Relaxed structures: PdAg2Se

Biaxial strain was applied to PdAg2Se in the (001) plane. Positive strain is tensile. The atoms and the rest of the lattice relaxed, so that the only stress is the imposed one.

PdAg2Se (Cmcm), -0.75% biaxial strain in the (001) plane, relaxed in r2SCAN (VASP):
{"group": "Cmcm", "cell": {"a": 8.097, "b": 6.185, "c": 5.906}, "sites": [["Ag", "8g", 0.1864, 0.311, 0.75], ["Pd", "4a", 0, 0, 0], ["Se", "4c", 0, 0.3128, 0.25]]}

PdAg2Se (Cmcm), -0.75% biaxial strain in the (001) plane, relaxed in PBEsol (VASP):
{"group": "Cmcm", "cell": {"a": 8.029, "b": 6.111, "c": 5.709}, "sites": [["Ag", "8g", 0.1904, 0.3139, 0.25], ["Pd", "4a", 0, 0, 0], ["Se", "4c", 0, 0.3202, 0.75]]}

PdAg2Se (Cmcm), -1.5% biaxial strain in the (001) plane, relaxed in r2SCAN (VASP):
{"group": "Cmcm", "cell": {"a": 8.035, "b": 6.139, "c": 5.979}, "sites": [["Ag", "8g", 0.1859, 0.3117, 0.75], ["Pd", "4a", 0, 0, 0], ["Se", "4c", 0, 0.3125, 0.25]]}

PdAg2Se (Cmcm), -1.5% biaxial strain in the (001) plane, relaxed in PBEsol (VASP):
{"group": "Cmcm", "cell": {"a": 7.968, "b": 6.065, "c": 5.776}, "sites": [["Ag", "8g", 0.1898, 0.3142, 0.75], ["Pd", "4a", 0, 0, 0], ["Se", "4c", 0, 0.32, 0.25]]}

PdAg2Se (Cmcm), -2.25% biaxial strain in the (001) plane, relaxed in r2SCAN (VASP):
{"group": "Cmcm", "cell": {"a": 7.974, "b": 6.092, "c": 6.06}, "sites": [["Ag", "8g", 0.1853, 0.3122, 0.25], ["Pd", "4a", 0, 0, 0], ["Se", "4c", 0, 0.3118, 0.75]]}

PdAg2Se (Cmcm), -2.25% biaxial strain in the (001) plane, relaxed in PBEsol (VASP):
{"group": "Cmcm", "cell": {"a": 7.907, "b": 6.019, "c": 5.848}, "sites": [["Ag", "8g", 0.1892, 0.3144, 0.75], ["Pd", "4a", 0, 0, 0], ["Se", "4c", 0, 0.3195, 0.25]]}

PdAg2Se (Cmcm), -2.25% biaxial strain in the (001) plane, other dimensions held, relaxed in r2SCAN (VASP):
{"group": "Cmcm", "cell": {"a": 7.974, "b": 6.092, "c": 5.839}, "sites": [["Ag", "8g", 0.188, 0.3145, 0.25], ["Pd", "4a", 0, 0, 0], ["Se", "4c", 0, 0.3172, 0.75]]}

PdAg2Se (Cmcm), -2.25% biaxial strain in the (001) plane, other dimensions held, relaxed in PBEsol (VASP):
{"group": "Cmcm", "cell": {"a": 7.907, "b": 6.019, "c": 5.648}, "sites": [["Ag", "8g", 0.1915, 0.3162, 0.75], ["Pd", "4a", 0, 0, 0], ["Se", "4c", 0, 0.3242, 0.25]]}
